Relaxed structures: Pd2NiPtGe4

Biaxial strain was applied to Pd2NiPtGe4 in the (001) plane. Positive strain is tensile. Indices refer to the conventional cell of the ordered crystal (Pm). The atoms and the rest of the lattice relaxed, so that the only stress is the imposed one.

Pd2NiPtGe4 (Pm), relaxed in PBEsol (VASP):
{"group": "Pm", "cell": {"a": 5.609, "b": 3.585, "c": 6.075, "beta": 90.06}, "sites": [["Ge", "1a", 0.4386, 0, 0.076], ["Ge", "1a", 0.9304, 0, 0.425], ["Ge", "1b", 0.0499, 0.5, 0.9062], ["Ge", "1b", 0.5755, 0.5, 0.5971], ["Ni", "1a", 0.7544, 0, 0.8066], ["Pd", "1a", 0.2578, 0, 0.6935], ["Pd", "1b", 0.7444, 0.5, 0.1851], ["Pt", "1b", 0.2491, 0.5, 0.3107]]}

Pd2NiPtGe4 (Pm), relaxed in LDA (SIESTA):
{"group": "Pm", "cell": {"a": 5.605, "b": 3.56, "c": 6.037, "beta": 90.04}, "sites": [["Ge", "1a", 0.4389, 0, 0.0753], ["Ge", "1a", 0.9289, 0, 0.4254], ["Ge", "1b", 0.0497, 0.5, 0.9051], ["Ge", "1b", 0.5763, 0.5, 0.5988], ["Ni", "1a", 0.7555, 0, 0.8076], ["Pd", "1a", 0.2586, 0, 0.6921], ["Pd", "1b", 0.7437, 0.5, 0.1843], ["Pt", "1b", 0.2485, 0.5, 0.3115]]}

Pd2NiPtGe4 (Pm), -0.8% biaxial strain in the (001) plane, relaxed in PBEsol (VASP):
{"group": "Pm", "cell": {"a": 5.564, "b": 3.556, "c": 6.134, "beta": 90.09}, "sites": [["Ge", "1a", 0.4381, 0, 0.0739], ["Ge", "1a", 0.93, 0, 0.4267], ["Ge", "1b", 0.0493, 0.5, 0.9074], ["Ge", "1b", 0.5762, 0.5, 0.5953], ["Ni", "1a", 0.7545, 0, 0.8066], ["Pd", "1a", 0.2577, 0, 0.6938], ["Pd", "1b", 0.7449, 0.5, 0.1856], ["Pt", "1b", 0.2493, 0.5, 0.3107]]}

Pd2NiPtGe4 (Pm), -0.8% biaxial strain in the (001) plane, relaxed in LDA (SIESTA):
{"group": "Pm", "cell": {"a": 5.559, "b": 3.531, "c": 6.098, "beta": 90.08}, "sites": [["Ge", "1a", 0.4383, 0, 0.0732], ["Ge", "1a", 0.9283, 0, 0.4272], ["Ge", "1b", 0.0492, 0.5, 0.9064], ["Ge", "1b", 0.577, 0.5, 0.597], ["Ni", "1a", 0.7555, 0, 0.8075], ["Pd", "1a", 0.2584, 0, 0.6924], ["Pd", "1b", 0.7443, 0.5, 0.1849], ["Pt", "1b", 0.2489, 0.5, 0.3114]]}

Pd2NiPtGe4 (Pm), -1.6% biaxial strain in the (001) plane, relaxed in PBEsol (VASP):
{"group": "Pm", "cell": {"a": 5.519, "b": 3.527, "c": 6.194, "beta": 90.11}, "sites": [["Ge", "1a", 0.4377, 0, 0.0719], ["Ge", "1a", 0.9296, 0, 0.4285], ["Ge", "1b", 0.0486, 0.5, 0.9086], ["Ge", "1b", 0.5768, 0.5, 0.5936], ["Ni", "1a", 0.7546, 0, 0.8065], ["Pd", "1a", 0.2576, 0, 0.6943], ["Pd", "1b", 0.7454, 0.5, 0.1862], ["Pt", "1b", 0.2497, 0.5, 0.3106]]}

Pd2NiPtGe4 (Pm), -1.6% biaxial strain in the (001) plane, relaxed in LDA (SIESTA):
{"group": "Pm", "cell": {"a": 5.514, "b": 3.503, "c": 6.16, "beta": 90.11}, "sites": [["Ge", "1a", 0.4378, 0, 0.071], ["Ge", "1a", 0.9279, 0, 0.429], ["Ge", "1b", 0.0487, 0.5, 0.9077], ["Ge", "1b", 0.5777, 0.5, 0.5953], ["Ni", "1a", 0.7554, 0, 0.8074], ["Pd", "1a", 0.2582, 0, 0.6928], ["Pd", "1b", 0.745, 0.5, 0.1855], ["Pt", "1b", 0.2494, 0.5, 0.3113]]}

Pd2NiPtGe4 (Pm), -2.4% biaxial strain in the (001) plane, relaxed in PBEsol (VASP):
{"group": "Pm", "cell": {"a": 5.474, "b": 3.499, "c": 6.257, "beta": 90.14}, "sites": [["Ge", "1a", 0.4373, 0, 0.0698], ["Ge", "1a", 0.9294, 0, 0.4301], ["Ge", "1b", 0.0477, 0.5, 0.9098], ["Ge", "1b", 0.5775, 0.5, 0.5919], ["Ni", "1a", 0.7544, 0, 0.8063], ["Pd", "1a", 0.2575, 0, 0.6949], ["Pd", "1b", 0.746, 0.5, 0.1868], ["Pt", "1b", 0.2502, 0.5, 0.3104]]}

Pd2NiPtGe4 (Pm), -2.4% biaxial strain in the (001) plane, relaxed in LDA (SIESTA):
{"group": "Pm", "cell": {"a": 5.469, "b": 3.474, "c": 6.223, "beta": 90.15}, "sites": [["Ge", "1a", 0.4372, 0, 0.0689], ["Ge", "1a", 0.9276, 0, 0.4306], ["Ge", "1b", 0.0481, 0.5, 0.9091], ["Ge", "1b", 0.5784, 0.5, 0.5935], ["Ni", "1a", 0.7552, 0, 0.8073], ["Pd", "1a", 0.2579, 0, 0.6933], ["Pd", "1b", 0.7456, 0.5, 0.186], ["Pt", "1b", 0.25, 0.5, 0.3112]]}

Pd2NiPtGe4 (Pm), -2.4% biaxial strain in the (001) plane, other dimensions held, relaxed in PBEsol (VASP):
{"group": "Pm", "cell": {"a": 5.474, "b": 3.499, "c": 6.075, "beta": 90.06}, "sites": [["Ge", "1a", 0.4359, 0, 0.0721], ["Ge", "1a", 0.9259, 0, 0.4284], ["Ge", "1b", 0.0519, 0.5, 0.908], ["Ge", "1b", 0.5794, 0.5, 0.5953], ["Ni", "1a", 0.7571, 0, 0.8088], ["Pd", "1a", 0.2595, 0, 0.6917], ["Pd", "1b", 0.7431, 0.5, 0.1842], ["Pt", "1b", 0.2473, 0.5, 0.3116]]}

Pd2NiPtGe4 (Pm), -2.4% biaxial strain in the (001) plane, other dimensions held, relaxed in LDA (SIESTA):
{"group": "Pm", "cell": {"a": 5.469, "b": 3.474, "c": 6.038, "beta": 90.04}, "sites": [["Ge", "1a", 0.4356, 0, 0.0713], ["Ge", "1a", 0.9242, 0, 0.4287], ["Ge", "1b", 0.0522, 0.5, 0.9073], ["Ge", "1b", 0.5804, 0.5, 0.5968], ["Ni", "1a", 0.7579, 0, 0.8098], ["Pd", "1a", 0.2601, 0, 0.6902], ["Pd", "1b", 0.7427, 0.5, 0.1835], ["Pt", "1b", 0.2469, 0.5, 0.3124]]}
